Monoclinic Fe5Ru from first principles

Fe5Ru was derived from Fe5Rh (C2/m) by replacing Rh by Ru.

How was it computed?
Structure relaxed by r2SCAN in our DFT code. Also run on that structure: optB86b-vdW (VASP). Relaxed separately: PBEsol (our DFT code) and the machine-learned potential MACE-MPA-0.

Computing times, on virtual CPUs of a shared AMD EPYC server
Method | k-points | One run
r2SCAN (our DFT code) | 13×13×7 | 2.6 min on 2 CPUs
PBEsol (our DFT code) | 13×13×7 | 92 s on 2 CPUs
optB86b-vdW (VASP) | 13×13×7 | not given
r2SCAN+rVV10 (our DFT code) | 13×13×7 | 78 s on 2 CPUs
MACE-MPA-0 | n/a | under 1 s on 1 CPU
PBEsol+DMFT (w2dynamics) | 12×12×6 | not given
One run is the wall time to compute the 6-atom cell from scratch, at fixed geometry with those k-points, plus any analysis of its bands, orbitals and charges, which differs between methods. DMFT's k-points and times are for primitive cells, which can have fewer atoms, and one run covers its bands and all the iterations of its loop.

r2SCAN tends to overstate a metal's moments. The density of states is a broadened average over interpolated bands, and can be 20% or more from the value at the Fermi level itself. The spins were started parallel, and another order may lie lower.

Where are the atoms?
{"space_group": "C2/m (No. 12)", "abc_angstrom": [9.233, 2.868, 5.816], "angles": [90, 108.63, 90], "sites": [["Fe", "2a", 0, 0, 0], ["Fe", "4i", 0.6678, 0, 0.3304], ["Fe", "4i", 0.3314, 0, 0.1623], ["Ru", "2c", 0, 0, 0.5]]}

What is known of its stability?
At 0 K, r2SCAN finds no imaginary vibration at the zone centre.

What does the calculation predict?
Property | r2SCAN | PBEsol | MACE-MPA-0 | optB86b-vdW
Formation energy (eV/atom) | 0.008 | 0.067 | 0.064 | n/a
Spin moment per atom (μB) | 2.33 | 2.00 | n/a | 2.08
Volume per atom (Å³) | 12.16 | 11.50 | 12.28 | n/a
Bulk modulus (GPa) | n/a | 218 | 185 | n/a
Density of states at E_F (states/eV per atom) | 0.72 | 0.92 | n/a | 0.88
Shear modulus (GPa) | n/a | 102 | 83 | n/a
Debye temperature from elasticity (K) | n/a | 492 | 449 | n/a
Highest phonon at Γ (cm⁻¹) | 306 | 320 | 247 | n/a

It has no band gap in r2SCAN, and the states at the Fermi level are mainly Fe d and Ru d. Dynamical mean-field theory (PBEsol+DMFT in w2dynamics; U = 6.6 eV and J = 0.82 eV on Fe d; U = 4.7 eV and J = 0.62 eV on Ru d) describes the paramagnet at 600 K. Such results depend on U and J. The paramagnet is a bad metal, in which d electrons of Fe scatter too strongly to form quasiparticles, so it has no mass enhancement. It has unscreened d moments of up to 2.1 μB.